Relaxed structures: Ge3Si3C2

In Ge3Si3C2, one Si atom in 12 (next to 3 C and 1 Si) was replaced by Ga, As or Sb. All runs used one cell of 32 atoms, in which the atoms and the lattice relaxed.

Ge3Si3C2 (R3m), relaxed in PBE (GPAW):
{"group": "R3m", "cell": {"a": 3.551, "c": 36.003}, "sites": [["C", "3a", 0, 0, 0.4332], ["C", "3a", 0, 0, 0.6935], ["Ge", "3a", 0, 0, 0.3771], ["Ge", "3a", 0, 0, 0.6379], ["Ge", "3a", 0, 0, 0.9397], ["Si", "3a", 0, 0, 0.1149], ["Si", "3a", 0, 0, 0.1804], ["Si", "3a", 0, 0, 0.8733]]}

Ga substituting for Si (next to 3 C and 1 Si) in Ge3Si3C2 (R3m), 1 in 12, relaxed in PBE (GPAW):
{"group": "R3m", "cell": {"a": 7.115, "c": 36.199}, "sites": [["C", "3a", 0, 0, 0.4331], ["C", "3a", 0, 0, 0.6922], ["C", "9b", 0.0001, 0.5, 0.6937], ["C", "9b", 0.0186, 0.5093, 0.4327], ["Ga", "3a", 0, 0, 0.1147], ["Ge", "3a", 0, 0, 0.3778], ["Ge", "3a", 0, 0, 0.6377], ["Ge", "3a", 0, 0, 0.9397], ["Ge", "9b", 0.0039, 0.5019, 0.3777], ["Ge", "9b", 0.1669, 0.3337, 0.9718], ["Ge", "9b", 0.1669, 0.3338, 0.2728], ["Si", "3a", 0, 0, 0.1817], ["Si", "3a", 0, 0, 0.8734], ["Si", "9b", 0.1667, 0.3334, 0.2067], ["Si", "9b", 0.1669, 0.3337, 0.5136], ["Si", "9b", 0.1727, 0.3454, 0.4476]]}

As substituting for Si (next to 3 C and 1 Si) in Ge3Si3C2 (R3m), 1 in 12, relaxed in PBE (GPAW):
{"group": "R3m", "cell": {"a": 7.21, "c": 35.734}, "sites": [["As", "3a", 0, 0, 0.1112], ["C", "3a", 0, 0, 0.4343], ["C", "3a", 0, 0, 0.691], ["C", "9b", 0.0401, 0.52, 0.4332], ["C", "9b", 0.167, 0.3341, 0.0278], ["Ge", "3a", 0, 0, 0.3785], ["Ge", "3a", 0, 0, 0.6352], ["Ge", "3a", 0, 0, 0.9414], ["Ge", "9b", 0.0044, 0.5022, 0.9394], ["Ge", "9b", 0.0062, 0.5031, 0.3772], ["Ge", "9b", 0.1671, 0.3343, 0.9717], ["Si", "3a", 0, 0, 0.1793], ["Si", "3a", 0, 0, 0.8748], ["Si", "9b", 0.0018, 0.5009, 0.8722], ["Si", "9b", 0.1684, 0.3368, 0.5146], ["Si", "9b", 0.1759, 0.3517, 0.4486]]}

Sb substituting for Si (next to 3 C and 1 Si) in Ge3Si3C2 (R3m), 1 in 12, relaxed in PBE (GPAW):
{"group": "R3m", "cell": {"a": 7.244, "c": 35.857}, "sites": [["C", "3a", 0, 0, 0.3092], ["C", "3a", 0, 0, 0.566], ["C", "9b", 0.0015, 0.5008, 0.3058], ["C", "9b", 0.1894, 0.3789, 0.9007], ["Ge", "3a", 0, 0, 0.0585], ["Ge", "3a", 0, 0, 0.3644], ["Ge", "3a", 0, 0, 0.6217], ["Ge", "9b", 0.0012, 0.5006, 0.3618], ["Ge", "9b", 0.168, 0.3359, 0.3935], ["Ge", "9b", 0.1705, 0.3411, 0.9567], ["Sb", "3a", 0, 0, 0.8892], ["Si", "3a", 0, 0, 0.1251], ["Si", "3a", 0, 0, 0.8168], ["Si", "9b", 0.0035, 0.5018, 0.1272], ["Si", "9b", 0.005, 0.5025, 0.8189], ["Si", "9b", 0.0206, 0.5103, 0.885]]}
